Relaxed structures: In2GaAlO6

In In2GaAlO6, one Ga atom in 4 was replaced by Ge or Sn. All runs used one cell of 40 atoms, in which the atoms and the lattice relaxed.

Ge substituting for Ga in In2GaAlO6 (R3), 1 in 4, relaxed in PBEsol (VASP):
{"group": "R3", "cell": {"a": 10.517, "c": 13.767}, "sites": [["Al", "3a", 0, 0, 0.8537], ["Al", "9b", 0, 0.5014, 0.8504], ["Ga", "9b", 0.1673, 0.8324, 0.9747], ["Ge", "3a", 0, 0, 0.6455], ["In", "3a", 0, 0, 0.1429], ["In", "3a", 0, 0, 0.3583], ["In", "9b", 0.1662, 0.8316, 0.4735], ["In", "9b", 0.1681, 0.3375, 0.691], ["O", "9b", 0.0012, 0.3637, 0.7542], ["O", "9b", 0.0047, 0.868, 0.75], ["O", "9b", 0.0052, 0.6669, 0.2492], ["O", "9b", 0.0079, 0.1702, 0.2504], ["O", "9b", 0.0301, 0.8323, 0.0862], ["O", "9b", 0.1653, 0.0046, 0.9156], ["O", "9b", 0.1667, 0.0029, 0.5852], ["O", "9b", 0.1686, 0.6978, 0.0861]]}

Sn substituting for Ga in In2GaAlO6 (R3), 1 in 4, relaxed in PBEsol (VASP):
{"group": "R3", "cell": {"a": 10.567, "c": 13.851}, "sites": [["Al", "3a", 0, 0, 0.8556], ["Al", "9b", 0.0036, 0.5021, 0.8492], ["Ga", "9b", 0.1675, 0.3354, 0.9744], ["In", "3a", 0, 0, 0.1435], ["In", "3a", 0, 0, 0.358], ["In", "9b", 0.1675, 0.8325, 0.4734], ["In", "9b", 0.1707, 0.3415, 0.6911], ["O", "9b", 0.0018, 0.3642, 0.752], ["O", "9b", 0.0057, 0.1671, 0.2497], ["O", "9b", 0.0067, 0.6683, 0.2503], ["O", "9b", 0.008, 0.8656, 0.7544], ["O", "9b", 0.0312, 0.8338, 0.0865], ["O", "9b", 0.1529, 0.4841, 0.2491], ["O", "9b", 0.164, 0.0041, 0.9166], ["O", "9b", 0.1692, 0.6976, 0.0876], ["Sn", "3a", 0, 0, 0.6396]]}
